Relaxed structures: Ti2MnCo

In Ti2MnCo, one Ti atom in 16 was replaced by V or W. All runs used one cell of 32 atoms, in which the atoms and the lattice relaxed.

V substituting for Ti in Ti2MnCo (Fm-3m), 1 in 16, relaxed in PBEsol (VASP):
{"group": "F-43m", "cell": {"a": 11.684}, "sites": [["Co", "16e", 0.1242, 0.1242, 0.8758], ["Co", "16e", 0.1257, 0.1257, 0.3743], ["Mn", "16e", 0.1226, 0.1226, 0.1226], ["Mn", "16e", 0.1251, 0.1251, 0.6251], ["Ti", "4b", 0, 0, 0.5], ["Ti", "4c", 0.25, 0.25, 0.25], ["Ti", "4d", 0.25, 0.25, 0.75], ["Ti", "24f", 0, 0, 0.2491], ["Ti", "24g", 0.0005, 0.25, 0.75], ["V", "4a", 0, 0, 0]]}

W substituting for Ti in Ti2MnCo (Fm-3m), 1 in 16, spin-polarized, relaxed in PBEsol (VASP):
{"group": "F-43m", "cell": {"a": 11.721}, "sites": [["Co", "16e", 0.1256, 0.1256, 0.8744], ["Co", "16e", 0.126, 0.126, 0.374], ["Mn", "16e", 0.1234, 0.1234, 0.1234], ["Mn", "16e", 0.125, 0.125, 0.625], ["Ti", "4b", 0, 0, 0.5], ["Ti", "4c", 0.25, 0.25, 0.25], ["Ti", "4d", 0.25, 0.25, 0.75], ["Ti", "24f", 0, 0, 0.251], ["Ti", "24g", 0.0007, 0.25, 0.75], ["W", "4a", 0, 0, 0]]}
